Relaxed structures: BaCaAl7Ga

Biaxial strain was applied to BaCaAl7Ga in the (010) plane. Positive strain is tensile. Indices refer to the conventional cell of the ordered crystal (P2). The atoms and the rest of the lattice relaxed, so that the only stress is the imposed one.

BaCaAl7Ga (P2), -2% biaxial strain in the (010) plane, relaxed in PBE (GPAW):
{"group": "P2", "cell": {"a": 6.199, "b": 6.463, "c": 6.301, "beta": 119.11}, "sites": [["Al", "1b", 0, 0.2509, 0.5], ["Al", "1d", 0.5, 0.2589, 0.5], ["Al", "1d", 0.5, 0.7415, 0.5], ["Al", "2e", 0.1127, 0.5009, 0.2335], ["Al", "2e", 0.3844, 0.9994, 0.7633], ["Ba", "1a", 0, 0.9998, 0], ["Ca", "1c", 0.5, 0.4987, 0], ["Ga", "1b", 0, 0.7496, 0.5]]}

BaCaAl7Ga (P2), -1% biaxial strain in the (010) plane, relaxed in PBE (GPAW):
{"group": "P2", "cell": {"a": 6.262, "b": 6.406, "c": 6.365, "beta": 119.11}, "sites": [["Al", "1b", 0, 0.2489, 0.5], ["Al", "1d", 0.5, 0.259, 0.5], ["Al", "1d", 0.5, 0.7413, 0.5], ["Al", "2e", 0.1117, 0.5009, 0.2335], ["Al", "2e", 0.3861, 0.9995, 0.7646], ["Ba", "1a", 0, 0, 0], ["Ca", "1c", 0.5, 0.4984, 0], ["Ga", "1b", 0, 0.7516, 0.5]]}

BaCaAl7Ga (P2), +1% biaxial strain in the (010) plane, relaxed in PBE (GPAW):
{"group": "P2", "cell": {"a": 6.388, "b": 6.294, "c": 6.493, "beta": 119.11}, "sites": [["Al", "1b", 0, 0.2486, 0.5], ["Al", "1d", 0.5, 0.2556, 0.5], ["Al", "1d", 0.5, 0.7446, 0.5], ["Al", "2e", 0.1138, 0.5007, 0.2341], ["Al", "2e", 0.3862, 0.9996, 0.7667], ["Ba", "1a", 0, 0.0002, 0], ["Ca", "1c", 0.5, 0.4983, 0], ["Ga", "1b", 0, 0.752, 0.5]]}

BaCaAl7Ga (P2), +2% biaxial strain in the (010) plane, relaxed in PBE (GPAW) (doubtful):
{"group": "P2", "cell": {"a": 6.452, "b": 6.247, "c": 6.558, "beta": 119.11}, "sites": [["Al", "1b", 0, 0.2487, 0.5], ["Al", "1d", 0.5, 0.2539, 0.5], ["Al", "1d", 0.5, 0.7462, 0.5], ["Al", "2e", 0.1151, 0.5006, 0.2347], ["Al", "2e", 0.3859, 0.9997, 0.7673], ["Ba", "1a", 0, 0.0003, 0], ["Ca", "1c", 0.5, 0.4984, 0], ["Ga", "1b", 0, 0.7519, 0.5]]}

BaCaAl7Ga (P2), +2% biaxial strain in the (010) plane, other dimensions held, relaxed in PBE (GPAW):
{"group": "P2", "cell": {"a": 6.452, "b": 6.351, "c": 6.558, "beta": 119.11}, "sites": [["Al", "1b", 0, 0.2486, 0.5], ["Al", "1d", 0.5, 0.2555, 0.5], ["Al", "1d", 0.5, 0.7447, 0.5], ["Al", "2e", 0.1144, 0.5006, 0.2349], ["Al", "2e", 0.386, 0.9998, 0.7661], ["Ba", "1a", 0, 0.0002, 0], ["Ca", "1c", 0.5, 0.4981, 0], ["Ga", "1b", 0, 0.7521, 0.5]]}
